Relaxed structures: Ba4Au3

In Ba4Au3, a fraction x of the Au atoms was replaced by Cu. Every composition used one cell of 7 atoms with 3 of these sites, and the atoms and the lattice relaxed.

Ba4Au3 (C2/m), relaxed in PBEsol:
{"group": "C2/m", "cell": {"a": 16.704, "b": 4.72, "c": 8.034, "beta": 118.49}, "sites": [["Au", "2a", 0, 0, 0], ["Au", "4i", 0.2495, 0.5, 0.7483], ["Ba", "4i", 0.1261, 0.5, 0.2893], ["Ba", "4i", 0.1313, 0, 0.8003]]}

Ba4Au3 (C2/m), relaxed in HISS:
{"group": "C2/m", "cell": {"a": 17.395, "b": 4.833, "c": 8.283, "beta": 118.37}, "sites": [["Au", "2a", 0, 0, 0], ["Au", "4i", 0.2461, 0.5, 0.7454], ["Ba", "4i", 0.1274, 0.5, 0.2878], ["Ba", "4i", 0.1309, 0, 0.8035]]}

Ba4Au3 (C2/m), relaxed in HSE06:
{"group": "C2/m", "cell": {"a": 17.344, "b": 4.823, "c": 8.266, "beta": 118.37}, "sites": [["Au", "2a", 0, 0, 0], ["Au", "4i", 0.2462, 0.5, 0.7456], ["Ba", "4i", 0.1274, 0.5, 0.288], ["Ba", "4i", 0.1311, 0, 0.8036]]}

Ba4CuAu2 (C2/m), relaxed in PBEsol:
{"group": "C2/m", "cell": {"a": 15.134, "b": 4.901, "c": 8.245, "beta": 121.36}, "sites": [["Au", "4i", 0.2021, 0, 0.2117], ["Ba", "4i", 0.1039, 0.5, 0.3152], ["Ba", "4i", 0.1514, 0, 0.785], ["Cu", "2a", 0, 0, 0]]}

Ba4CuAu2 (C2/m), relaxed in HISS:
{"group": "C2/m", "cell": {"a": 15.747, "b": 5.022, "c": 8.556, "beta": 121.03}, "sites": [["Au", "4i", 0.2005, 0, 0.2083], ["Ba", "4i", 0.1085, 0.5, 0.3208], ["Ba", "4i", 0.1513, 0, 0.787], ["Cu", "2a", 0, 0, 0]]}

Ba4CuAu2 (C2/m), relaxed in HSE06:
{"group": "C2/m", "cell": {"a": 15.709, "b": 5.011, "c": 8.532, "beta": 121.04}, "sites": [["Au", "4i", 0.2012, 0, 0.209], ["Ba", "4i", 0.1084, 0.5, 0.32], ["Ba", "4i", 0.1509, 0, 0.7869], ["Cu", "2a", 0, 0, 0]]}

Ba4Cu2Au (C2/m), relaxed in PBEsol:
{"group": "C2/m", "cell": {"a": 15.025, "b": 4.879, "c": 8.036, "beta": 119.92}, "sites": [["Au", "2a", 0, 0, 0], ["Ba", "4i", 0.1041, 0.5, 0.3128], ["Ba", "4i", 0.1504, 0, 0.7879], ["Cu", "4i", 0.2019, 0, 0.2135]]}

Ba4Cu3 (C2/m), relaxed in r2SCAN:
{"group": "C2/m", "cell": {"a": 15.202, "b": 4.944, "c": 8.31, "beta": 121.3}, "sites": [["Ba", "4i", 0.0986, 0.5, 0.3079], ["Ba", "4i", 0.1567, 0, 0.7871], ["Cu", "2a", 0, 0, 0], ["Cu", "4i", 0.1871, 0, 0.1928]]}

Ba4Cu3 (C2/m), relaxed in PBEsol:
{"group": "C2/m", "cell": {"a": 14.772, "b": 4.862, "c": 8.086, "beta": 121.44}, "sites": [["Ba", "4i", 0.0994, 0.5, 0.3095], ["Ba", "4i", 0.1545, 0, 0.7862], ["Cu", "2a", 0, 0, 0], ["Cu", "4i", 0.1927, 0, 0.201]]}

Ba4Cu3 (C2/m), relaxed in HISS:
{"group": "C2/m", "cell": {"a": 15.621, "b": 5.001, "c": 8.476, "beta": 120.98}, "sites": [["Ba", "4i", 0.1015, 0.5, 0.312], ["Ba", "4i", 0.1534, 0, 0.786], ["Cu", "2a", 0, 0, 0], ["Cu", "4i", 0.19, 0, 0.1969]]}

Ba4Cu3 (C2/m), relaxed in HSE06:
{"group": "C2/m", "cell": {"a": 15.553, "b": 4.984, "c": 8.45, "beta": 121.05}, "sites": [["Ba", "4i", 0.1015, 0.5, 0.3115], ["Ba", "4i", 0.1534, 0, 0.7861], ["Cu", "2a", 0, 0, 0], ["Cu", "4i", 0.1905, 0, 0.1972]]}
